Relaxed structures: VTaO4

In VTaO4, every V atom was replaced by Sc, Ti or Ru. Each began in the structure of VTaO4, and the atoms and the lattice relaxed within its symmetry.

ScTaO4 (Cmmm), held on the lattice of VTaO4, relaxed in PBEsol (VASP):
{"group": "Cmmm", "cell": {"a": 6.556, "b": 6.659, "c": 2.996}, "sites": [["O", "4g", 0.2063, 0, 0], ["O", "4j", 0, 0.3076, 0.5], ["Sc", "2d", 0, 0, 0.5], ["Ta", "2b", 0, 0.5, 0]]}
